Relaxed structures: TiTaAl6

One point defect at a time was put into strained TiTaAl6: Al vacancy (site 2 of 3); Ti-on-Al antisite (site 3 of 3). The perfect cell has 32 atoms. Its lattice was held, and the atoms relaxed.

TiTaAl6 (Cmmm), under +1.5% of biaxial strain in the (001) plane ({110} on the underlying tetragonal axes), relaxed in LDA (VASP):
{"group": "Cmmm", "cell": {"a": 5.435, "b": 8.615, "c": 5.345}, "sites": [["Al", "2b", 0, 0.5, 0], ["Al", "2d", 0, 0, 0.5], ["Al", "8m", 0.25, 0.25, 0.251], ["Ta", "2a", 0, 0, 0], ["Ti", "2c", 0, 0.5, 0.5]]}

A neutral Al vacancy (site 2 of 3) in TiTaAl6 (Cmmm), under +1.5% of biaxial strain in the (001) plane ({110} on the underlying tetragonal axes), 32-atom cell, relaxed in LDA (VASP):
31
Lattice="2.8992 4.5969 -5.3448 -2.8992 -4.5969 -5.3448 -7.2871 4.5958 5.3448" pbc="T T T"
Ti -3.636 2.306 -8
Ti 1.442 2.29 -8
Al -2.539 0.003 -6.689
Al -1.097 2.298 -6.685
Ta -2.208 4.579 -5.363
Al -3.703 2.285 -5.313
Al -3.996 -2.299 -3.999
Al -2.543 -0.006 -4.01
Al -1.097 2.298 -4.011
Al -4.804 4.51 -4.019
Al 0.349 4.602 -4.01
Al -5.143 0.072 -2.715
Al -7.237 4.523 -2.715
Al -2.214 4.624 -2.692
Ti -3.606 2.308 -2.647
Ti 1.412 2.289 -2.647
Al -6.19 2.298 -1.42
Al -7.648 0.002 -1.347
Al -2.554 -0.003 -1.344
Al -1.097 2.298 -1.331
Al -4.732 4.594 -1.347
Al -3.291 6.894 -1.172
Ta -0.021 0.06 -0.035
Al -8.703 2.302 0.015
Al -3.677 2.293 0.015
Ta -2.173 4.536 -0.035
Ta -7.273 4.613 -0.018
Al -5.778 6.907 0.032
Al -4.677 4.682 1.325
Al -6.19 2.298 1.357
Al -7.267 4.568 2.653

A neutral Ti-on-Al antisite (site 3 of 3) in TiTaAl6 (Cmmm), under +1.5% of biaxial strain in the (001) plane ({110} on the underlying tetragonal axes), 32-atom cell, relaxed in LDA (VASP):
{"group": "Fmmm", "cell": {"a": 10.69, "b": 10.87, "c": 17.23}, "sites": [["Al", "4a", 0, 0, 0], ["Al", "8c", 0, 0.25, 0.25], ["Al", "8d", 0.25, 0, 0.25], ["Al", "8e", 0.25, 0.25, 0], ["Al", "32p", 0.1242, 0.1248, 0.1254], ["Al", "32p", 0.125, 0.1257, 0.377], ["Ta", "8f", 0.25, 0.25, 0.25], ["Ta", "8g", 0.2452, 0, 0], ["Ti", "4b", 0, 0, 0.5], ["Ti", "8h", 0, 0.2455, 0], ["Ti", "8i", 0, 0, 0.2519]]}
